Computed properties of SrIrCoSi2 (I-4m2)

This crystal was derived from CaIrCoSi2 (I-4m2) by replacing Ca by Sr.

How was it computed?
r2SCAN: meta-GGA DFT (our DFT code), gave the structure
HSE06: hybrid DFT (our DFT code), relaxed for itself

Computing times, on virtual CPUs of a shared AMD EPYC server
Method | k-points | One run
r2SCAN (our DFT code) | 10×10×10 | 52 s on 1 CPU
LAK (VASP) | 10×10×10 | not given
HSE06 (our DFT code) | 8×8×8 | 43 s on 4 CPUs
One run is the wall time to compute the 5-atom cell from scratch, at fixed geometry with those k-points, plus any analysis of its bands, orbitals and charges, which differs between methods.

The properties listed below are for a state with no moment on Co. The plasma energy is the unscreened one, from the bands' slopes on the Fermi surface, which was sampled on a fine grid of its own, and not on the k-mesh. It is not the plasmon's energy, which is shifted by transitions between bands. Among metals that have been measured, Drude fits to optical data mostly come within 10% of such values for simple and noble metals. They are up to about 40% lower for transition metals and their compounds, and lower still for strongly correlated ones. The mean over directions is a root mean square. Spin-orbit coupling can matter with Ir: in tests on metals with 5d elements, it lowered the plasma energy by 5% typically and 17% at most. The resistivity is only the part that phonons cause in a perfect, ordered crystal, by the Boltzmann equation with harmonic phonons and no thermal expansion. In tests, half of 74 compounds measured 1.1 to 2 times r2SCAN's value, or 1.2 to 2.1 times PBEsol's, in part from their defects. A quarter measured more, carbides often several times as much, and a few about a third less than was computed. Spin-orbit coupling is left out, and can matter with Ir: in tests with Ta, W, Re, Ir and Pt, leaving it out put the resistivity 4 to 36% low. The mean over directions is the inverse of the mean conductivity, and is near a polycrystal's value. HSE06 tends to make a metal's bands too wide and its moments too large, so a GGA is often nearer to measurement.

Where are the atoms?
The crystal is tetragonal (I-4m2). Its primitive cell in JSON:
{"lattice_angstrom": [[0.0, -4.0261, 0.0], [-4.0261, 0.0, 0.0], [2.013, -2.013, -5.3171]], "species": ["Si", "Si", "Sr", "Co", "Ir"], "fractional": [[0.3611, 0.6389, 0.2778], [0.6389, 0.3611, 0.7222], [0.0, 0.0, 0.0], [0.25, 0.25, 0.5], [0.75, 0.75, 0.5]]}

What does the calculation predict?
Property | r2SCAN | HSE06
Formation energy (eV/atom) | −0.710 | −0.656
Volume per atom (Å³) | 17.24 | 17.07
Resistivity from phonons at 300 K (mean over directions), in μΩ cm | 18.0 | n/a
Drude plasma energy (mean over directions), in eV | 3.89 | n/a

It has no band gap in r2SCAN. It has none in HSE06 either.

What is known of its stability?
At 0 K, r2SCAN finds no imaginary vibration in a supercell of 320 atoms.